Relaxed structures: TaW5Mo3

In TaW5Mo3, one Ta atom in 4 was replaced by Nb or Hf. All runs used one cell of 36 atoms, in which the atoms and the lattice relaxed.

Nb substituting for Ta in TaW5Mo3 (P-1), 1 in 4, relaxed in r2SCAN:
36
Lattice="-4.3337 -7.0432 -0.004 3.8149 -2.3506 7.7659 -6.1966 7.0483 0.0009" pbc="T T T"
Mo -6.719 -2.333 -0.002
Mo 0 0.001 0
Mo -9.075 2.342 -0.001
Mo -3.808 2.338 0
Nb -4.328 -2.748 1.295
W -8.134 -0.387 1.296
W -2.87 -0.39 1.298
W -6.717 1.929 1.314
W -1.45 1.926 1.316
Ta -5.261 4.296 1.296
W -3.373 -5.477 2.59
W -7.183 -3.126 2.602
W -1.917 -3.128 2.601
W -5.747 -0.768 2.596
W -0.484 -0.769 2.598
W -4.305 1.571 2.591
Mo -4.807 -3.52 3.888
Mo 0.456 -3.524 3.893
Mo -3.357 -1.17 3.885
Mo -7.173 1.178 3.87
Mo -1.908 1.176 3.872
Mo -4.289 5.871 3.883
W -2.41 -3.918 5.171
W -6.232 -1.577 5.163
W -0.967 -1.579 5.166
W -4.801 0.783 5.162
W 0.464 0.781 5.162
W -3.342 3.128 5.174
W -5.263 -4.271 6.446
Ta -1.456 -6.644 6.463
W 0 -4.274 6.45
W -3.846 -1.956 6.466
W 1.419 -1.96 6.468
Ta -2.386 0.405 6.469
Mo 2.362 -4.685 7.763
Mo -1.451 -2.344 7.763

Nb substituting for Ta in TaW5Mo3 (P-1), 1 in 4, relaxed in PBEsol:
36
Lattice="-4.3112 -7.0056 -0.0033 3.7926 -2.3372 7.7216 -6.163 7.0097 0.0025" pbc="T T T"
Mo -6.681 -2.322 0
Mo 0 0.001 0
Mo -9.029 2.33 0.001
Mo -3.79 2.326 0.001
Nb -4.305 -2.732 1.289
W -8.091 -0.386 1.291
W -2.856 -0.389 1.291
W -6.68 1.92 1.307
W -1.441 1.919 1.307
Ta -5.231 4.274 1.291
W -3.356 -5.448 2.576
W -7.147 -3.11 2.587
W -1.91 -3.111 2.585
W -5.716 -0.766 2.581
W -0.482 -0.766 2.583
W -4.282 1.561 2.577
Mo -4.782 -3.501 3.866
Mo 0.452 -3.504 3.87
Mo -3.34 -1.165 3.863
Mo -7.135 1.17 3.851
Mo -1.898 1.17 3.851
Mo -4.266 5.84 3.863
W -2.4 -3.895 5.143
W -6.2 -1.567 5.137
W -0.963 -1.569 5.138
W -4.775 0.779 5.135
W 0.463 0.777 5.135
W -3.325 3.112 5.146
Ta -1.452 -6.609 6.427
W -5.238 -4.25 6.413
W -0.003 -4.254 6.417
W -3.827 -1.945 6.431
W 1.41 -1.948 6.432
Ta -2.376 0.402 6.433
Mo 2.348 -4.66 7.719
Mo -1.445 -2.332 7.72

Hf substituting for Ta in TaW5Mo3 (P-1), 1 in 4, relaxed in r2SCAN:
36
Lattice="-4.3395 -7.0518 -0.005 3.8195 -2.352 7.7714 -6.2071 7.0581 0.004" pbc="T T T"
Mo -1.455 -2.335 -0.002
Mo -5.274 0.007 0.001
Hf -4.339 -2.758 1.294
W -8.149 -0.388 1.299
W -2.863 -0.372 1.299
W -6.724 1.935 1.317
W -1.469 1.904 1.318
Ta -5.27 4.303 1.299
W -3.377 -5.482 2.59
W -7.195 -3.129 2.605
W -1.894 -3.137 2.617
W -0.479 -0.772 2.605
W -5.772 -0.747 2.613
W -4.318 1.581 2.599
Mo -4.817 -3.53 3.915
Mo 0.458 -3.528 3.893
Mo -3.364 -1.169 3.886
Mo 1.906 -1.176 3.888
Mo -7.186 1.174 3.874
Mo -1.912 1.179 3.884
W -2.414 -3.921 5.176
W -6.243 -1.58 5.17
W -0.971 -1.575 5.173
W -4.807 0.789 5.167
W 0.464 0.778 5.166
W -3.348 3.133 5.18
W 0.003 -4.27 6.427
Ta -1.456 -6.651 6.469
W -5.272 -4.273 6.453
W 1.42 -1.959 6.464
W -3.853 -1.949 6.473
Ta -2.387 0.407 6.474
Mo -2.933 -4.682 7.758
Mo -6.722 -2.349 7.766
Mo -5.256 -0.025 7.761
Mo 0.001 -0.008 7.768

Hf substituting for Ta in TaW5Mo3 (P-1), 1 in 4, relaxed in PBEsol:
36
Lattice="-4.3178 -7.0148 -0.0039 3.7962 -2.3383 7.7254 -6.1721 7.0187 0.0059" pbc="T T T"
Mo -5.246 0.006 0.002
Hf -4.315 -2.742 1.288
W -8.106 -0.388 1.293
W -2.849 -0.372 1.292
W -6.687 1.926 1.309
W -1.458 1.899 1.31
Ta -5.24 4.28 1.293
W -3.36 -5.455 2.576
W -7.16 -3.114 2.59
W -1.89 -3.12 2.6
W -0.477 -0.77 2.589
W -5.74 -0.747 2.597
W -4.294 1.57 2.584
Mo -4.794 -3.512 3.891
Mo 0.453 -3.508 3.869
Mo -3.347 -1.164 3.865
Mo 1.894 -1.17 3.865
Mo -7.147 1.167 3.855
Mo -1.902 1.172 3.863
W -2.404 -3.9 5.147
W -6.212 -1.571 5.143
W -0.968 -1.565 5.144
W -4.781 0.784 5.14
W 0.462 0.775 5.137
W -3.331 3.117 5.152
Ta -1.454 -6.617 6.431
W -5.248 -4.254 6.419
W -0.002 -4.25 6.394
W -3.834 -1.94 6.437
W 1.41 -1.948 6.427
Ta -2.378 0.404 6.438
Mo -2.917 -4.659 7.715
Mo 2.351 -4.663 7.723
Mo -6.689 -2.338 7.724
Mo -5.233 -0.023 7.719
Mo -0.003 -0.006 7.724
